Relaxed structures: NaN3

Hydrostatic pressure was applied to NaN3. The atoms and the lattice relaxed at each pressure.

NaN3 (R-3m), at 2.5 GPa, relaxed in r2SCAN (VASP):
{"group": "R-3m", "cell": {"a": 3.453, "c": 15.236}, "sites": [["N", "3b", 0, 0, 0.5], ["N", "6c", 0, 0, 0.4228], ["Na", "3a", 0, 0, 0]]}

NaN3 (R-3m), at 2.5 GPa, relaxed in PBEsol (VASP):
{"group": "R-3m", "cell": {"a": 3.486, "c": 15.233}, "sites": [["N", "3b", 0, 0, 0.5], ["N", "6c", 0, 0, 0.4225], ["Na", "3a", 0, 0, 0]]}

NaN3 (R-3m), at 2.5 GPa, relaxed in LDA (CP2K):
{"group": "R-3m", "cell": {"a": 3.377, "c": 15.051}, "sites": [["N", "3b", 0, 0, 0.5], ["N", "6c", 0, 0, 0.4214], ["Na", "3a", 0, 0, 0]]}

NaN3 (R-3m), at 5 GPa, relaxed in r2SCAN (VASP):
{"group": "R-3m", "cell": {"a": 3.361, "c": 15.213}, "sites": [["N", "3b", 0, 0, 0.5], ["N", "6c", 0, 0, 0.4228], ["Na", "3a", 0, 0, 0]]}

NaN3 (R-3m), at 5 GPa, relaxed in PBEsol (VASP):
{"group": "R-3m", "cell": {"a": 3.377, "c": 15.233}, "sites": [["N", "3b", 0, 0, 0.5], ["N", "6c", 0, 0, 0.4227], ["Na", "3a", 0, 0, 0]]}

NaN3 (R-3m), at 5 GPa, relaxed in LDA (CP2K):
{"group": "R-3m", "cell": {"a": 3.286, "c": 15.049}, "sites": [["N", "3b", 0, 0, 0.5], ["N", "6c", 0, 0, 0.4216], ["Na", "3a", 0, 0, 0]]}

NaN3 (R-3m), at 7.5 GPa, relaxed in r2SCAN (VASP):
{"group": "R-3m", "cell": {"a": 3.287, "c": 15.207}, "sites": [["N", "3b", 0, 0, 0.5], ["N", "6c", 0, 0, 0.4229], ["Na", "3a", 0, 0, 0]]}

NaN3 (R-3m), at 7.5 GPa, relaxed in PBEsol (VASP):
{"group": "R-3m", "cell": {"a": 3.295, "c": 15.236}, "sites": [["N", "3b", 0, 0, 0.5], ["N", "6c", 0, 0, 0.4228], ["Na", "3a", 0, 0, 0]]}

NaN3 (R-3m), at 7.5 GPa, relaxed in LDA (CP2K):
{"group": "R-3m", "cell": {"a": 3.214, "c": 15.052}, "sites": [["N", "3b", 0, 0, 0.5], ["N", "6c", 0, 0, 0.4217], ["Na", "3a", 0, 0, 0]]}

NaN3 (R-3m), at 10 GPa, relaxed in r2SCAN (VASP):
{"group": "R-3m", "cell": {"a": 3.221, "c": 15.208}, "sites": [["N", "3b", 0, 0, 0.5], ["N", "6c", 0, 0, 0.423], ["Na", "3a", 0, 0, 0]]}

NaN3 (R-3m), at 10 GPa, relaxed in PBEsol (VASP):
{"group": "R-3m", "cell": {"a": 3.224, "c": 15.25}, "sites": [["N", "3b", 0, 0, 0.5], ["N", "6c", 0, 0, 0.423], ["Na", "3a", 0, 0, 0]]}

NaN3 (R-3m), at 10 GPa, relaxed in LDA (CP2K):
{"group": "R-3m", "cell": {"a": 3.156, "c": 15.055}, "sites": [["N", "3b", 0, 0, 0.5], ["N", "6c", 0, 0, 0.4219], ["Na", "3a", 0, 0, 0]]}
